Relaxed structures: CH4N2O

In CH4N2O, every O atom was replaced by S or Se. Each began in the structure of CH4N2O, and the atoms and the lattice relaxed within its symmetry.

CH4N2O (P-421m), relaxed in HSE06+D3 (VASP):
{"group": "P-42_1m", "cell": {"a": 5.514, "c": 4.664}, "sites": [["C", "2c", 0, 0.5, 0.3278], ["H", "4e", 0.1448, 0.3552, 0.9627], ["H", "4e", 0.2397, 0.7397, 0.7164], ["N", "4e", 0.1467, 0.3533, 0.1791], ["O", "2c", 0, 0.5, 0.5988]]}

CH4N2O (P-421m), relaxed in rVV10 (VASP):
{"group": "P-42_1m", "cell": {"a": 5.469, "c": 4.665}, "sites": [["C", "2c", 0, 0.5, 0.3214], ["H", "4e", 0.1485, 0.3515, 0.9539], ["H", "4e", 0.2351, 0.7351, 0.7207], ["N", "4e", 0.1496, 0.3504, 0.1724], ["O", "2c", 0, 0.5, 0.5969]]}

CH4N2O (P-421m), relaxed in r2SCAN+D3(BJ) (our DFT code):
{"group": "P-42_1m", "cell": {"a": 5.481, "c": 4.659}, "sites": [["C", "2c", 0, 0.5, 0.3229], ["H", "4e", 0.1464, 0.3536, 0.9567], ["H", "4e", 0.2379, 0.7379, 0.7205], ["N", "4e", 0.148, 0.352, 0.1736], ["O", "2c", 0, 0.5, 0.5941]]}

CH4N2O (P-421m), relaxed in LDA (our DFT code):
{"group": "P-42_1m", "cell": {"a": 5.333, "c": 4.533}, "sites": [["C", "2c", 0, 0.5, 0.3212], ["H", "4e", 0.1479, 0.3521, 0.9435], ["H", "4e", 0.2281, 0.7281, 0.7208], ["N", "4e", 0.1515, 0.3485, 0.1704], ["O", "2c", 0, 0.5, 0.6022]]}

CH4N2S (P-421m), unstable to distortion according to a learned potential, relaxed in HSE06+D3 (VASP) (doubtful: two programs disagree under rVV10):
{"group": "P-42_1m", "cell": {"a": 6.043, "c": 5.464}, "sites": [["C", "2c", 0, 0.5, 0.2993], ["H", "4e", 0.1383, 0.3617, 0.9921], ["H", "4e", 0.2365, 0.2635, 0.272], ["N", "4e", 0.1342, 0.3658, 0.1774], ["S", "2c", 0, 0.5, 0.6107]]}

CH4N2S (P-421m), unstable to distortion according to a learned potential, relaxed in rVV10 (VASP) (doubtful: two programs disagree under rVV10):
{"group": "P-42_1m", "cell": {"a": 5.97, "c": 5.457}, "sites": [["C", "2c", 0, 0.5, 0.2877], ["H", "4e", 0.1427, 0.3573, 0.9779], ["H", "4e", 0.2413, 0.2587, 0.2626], ["N", "4e", 0.1375, 0.3625, 0.1651], ["S", "2c", 0, 0.5, 0.6034]]}

CH4N2S (P-421m), unstable to distortion according to a learned potential, relaxed in r2SCAN+D3(BJ) (our DFT code) (doubtful: two programs disagree under rVV10):
{"group": "P-42_1m", "cell": {"a": 6.004, "c": 5.461}, "sites": [["C", "2c", 0, 0.5, 0.2909], ["H", "4e", 0.1397, 0.3603, 0.9832], ["H", "4e", 0.238, 0.262, 0.265], ["N", "4e", 0.1355, 0.3645, 0.1688], ["S", "2c", 0, 0.5, 0.6039]]}

CH4N2S (P-421m), unstable to distortion according to a learned potential, relaxed in LDA (our DFT code):
{"group": "P-42_1m", "cell": {"a": 5.846, "c": 5.298}, "sites": [["C", "2c", 0, 0.5, 0.2845], ["H", "4e", 0.144, 0.356, 0.9667], ["H", "4e", 0.2463, 0.2537, 0.2634], ["N", "4e", 0.1391, 0.3609, 0.1616], ["S", "2c", 0, 0.5, 0.608]]}

CH4N2Se (P-421m), unstable to distortion according to a learned potential, relaxed in HSE06+D3 (VASP) (doubtful: two programs disagree under rVV10):
{"group": "P-42_1m", "cell": {"a": 6.216, "c": 5.704}, "sites": [["C", "2c", 0, 0.5, 0.2951], ["H", "4e", 0.1362, 0.3638, 0.0031], ["H", "4e", 0.23, 0.27, 0.272], ["N", "4e", 0.1307, 0.3693, 0.1807], ["Se", "2c", 0, 0.5, 0.6215]]}

CH4N2Se (P-421m), unstable to distortion according to a learned potential, relaxed in rVV10 (VASP) (doubtful: two programs disagree under rVV10):
{"group": "P-42_1m", "cell": {"a": 6.144, "c": 5.711}, "sites": [["C", "2c", 0, 0.5, 0.2823], ["H", "4e", 0.1405, 0.3595, 0.9887], ["H", "4e", 0.2346, 0.2654, 0.2616], ["N", "4e", 0.1338, 0.3662, 0.1678], ["Se", "2c", 0, 0.5, 0.6145]]}

CH4N2Se (P-421m), unstable to distortion according to a learned potential, relaxed in LDA (our DFT code):
{"group": "P-42_1m", "cell": {"a": 6.018, "c": 5.529}, "sites": [["C", "2c", 0, 0.5, 0.2802], ["H", "4e", 0.1417, 0.3583, 0.9778], ["H", "4e", 0.2394, 0.2606, 0.2625], ["N", "4e", 0.1352, 0.3648, 0.1646], ["Se", "2c", 0, 0.5, 0.6174]]}
